Relaxed structures: SrBiO2Cl

The amount of Se in SrBiO2Cl was varied, by putting it in place of one Cl atom in cells of 30 and 20 atoms. In each cell the atoms and the lattice relaxed.

SrBiO2Cl (Cmcm), relaxed in r2SCAN:
{"group": "Cmcm", "cell": {"a": 5.733, "b": 12.46, "c": 5.613}, "sites": [["Bi", "4c", 0, 0.4183, 0.75], ["Cl", "4c", 0, 0.2442, 0.25], ["O", "8e", 0.2331, 0.5, 0], ["Sr", "4c", 0, 0.1096, 0.75]]}

Se substituting for Cl in SrBiO2Cl (Cmcm), 16.7% Se, spin-polarized, relaxed in r2SCAN:
30
Lattice="-5.7237 0 5.6227 2.8615 -6.2795 5.6223 2.8615 6.2795 5.6223" pbc="T T T"
O -1.556 -0.056 2.812
Sr 0 -1.41 4.217
Bi -2.847 1.026 4.238
Cl 0 3.029 4.217
O 1.556 -0.056 5.622
O -4.193 0.003 5.627
O -1.512 -0.024 5.621
Sr 2.825 -4.953 7.041
Cl 0.036 -3.071 7.035
Bi -2.862 -1.021 7.028
Bi 2.955 -1.009 7.018
Sr 0.036 1.326 7.015
Cl 2.825 3.208 7.021
O -4.212 -0.024 8.436
O -1.531 0.003 8.429
O 1.569 -0.028 8.427
O 4.219 0.044 8.44
Cl -2.878 -3.218 9.827
Sr 0.005 -1.36 9.822
Bi -2.877 1.026 9.819
Bi 2.861 1.031 9.839
Cl 0.016 3.061 9.852
Sr -2.867 4.92 9.856
O -1.509 0.044 11.235
O 1.504 0.044 11.239
O 4.154 -0.028 11.251
Se 0 -2.958 12.651
Bi 2.768 -1.009 12.66
Sr 0 1.417 12.651
O 1.508 0.044 14.066

Se substituting for Cl in SrBiO2Cl (Cmcm), 16.7% Se, spin-polarized, relaxed in PBEsol:
30
Lattice="-5.6682 0 5.5969 2.8338 -6.1887 5.5965 2.8338 6.1887 5.5965" pbc="T T T"
O -1.53 -0.05 2.802
Sr 0 -1.395 4.197
Bi -2.818 1.039 4.231
Cl 0 2.99 4.197
O 1.53 -0.05 5.593
O -4.168 -0.006 5.599
O -1.48 -0.029 5.598
Sr 2.804 -4.872 7.005
Cl 0.034 -3.033 7
Bi -2.834 -1.035 6.996
Bi 2.939 -1.013 6.98
Sr 0.03 1.317 6.986
Cl 2.8 3.155 6.992
O -4.189 -0.029 8.394
O -1.5 -0.006 8.393
O 1.542 -0.033 8.39
O 4.197 0.047 8.399
Cl -2.848 -3.165 9.785
Sr 0.006 -1.353 9.786
Bi -2.851 1.039 9.761
Bi 2.834 1.037 9.794
Cl 0.013 3.024 9.803
Sr -2.841 4.836 9.802
O 1.47 0.047 11.189
O 4.125 -0.033 11.197
O -1.476 0.054 11.179
Se 0 -2.937 12.592
Bi 2.728 -1.013 12.607
Sr 0 1.413 12.592
O 1.475 0.054 14.005

Se substituting for Cl in SrBiO2Cl (Cmcm), 25% Se, spin-polarized, relaxed in r2SCAN:
20
Lattice="3.1314 -6.4643 0 5.7686 -0.2258 5.6216 -5.7686 0.2258 5.6216" pbc="T T T"
Sr 3.152 -5.161 1.405
O 1.54 -0.078 2.805
O -1.606 0.042 2.805
Cl 3.188 -3.477 4.083
Bi 6.036 -5.532 4.184
Bi 0.268 -5.306 4.248
Sr -0.09 -1.358 4.207
Cl -2.581 -3.251 4.349
O 4.635 -6.479 5.607
O 1.575 -6.402 5.613
O 4.163 -0.184 5.628
O -4.228 0.148 5.627
Sr 3.137 -5.067 7.027
Cl 5.724 -3.239 7.027
Se 0.469 -3.066 7.027
Bi 2.718 -1.075 7.027
Bi -2.907 -0.918 7.027
O 4.635 -6.479 8.447
O 1.575 -6.402 8.441
Sr -0.09 -1.358 9.847

Se substituting for Cl in SrBiO2Cl (Cmcm), 25% Se, spin-polarized, relaxed in PBEsol:
20
Lattice="3.1443 -6.4017 0 5.7251 -0.2562 5.5974 -5.7251 0.2562 5.5974" pbc="T T T"
Sr 3.184 -5.116 1.399
O 1.516 -0.096 2.794
O -1.581 0.059 2.797
Cl 3.187 -3.466 4.056
Bi 6.035 -5.47 4.155
Bi 0.31 -5.214 4.241
Sr -0.097 -1.34 4.195
Cl -2.538 -3.21 4.34
O 4.62 -6.414 5.58
O 4.144 -0.198 5.599
O -1.531 0.068 5.59
O -4.21 0.16 5.602
Sr 3.15 -5.016 6.997
Cl 5.683 -3.213 6.997
Se 0.494 -3.065 6.997
Bi 2.688 -1.078 6.997
Bi -2.893 -0.918 6.997
O 4.62 -6.414 8.414
O -1.531 0.068 8.403
Sr -0.097 -1.34 9.798
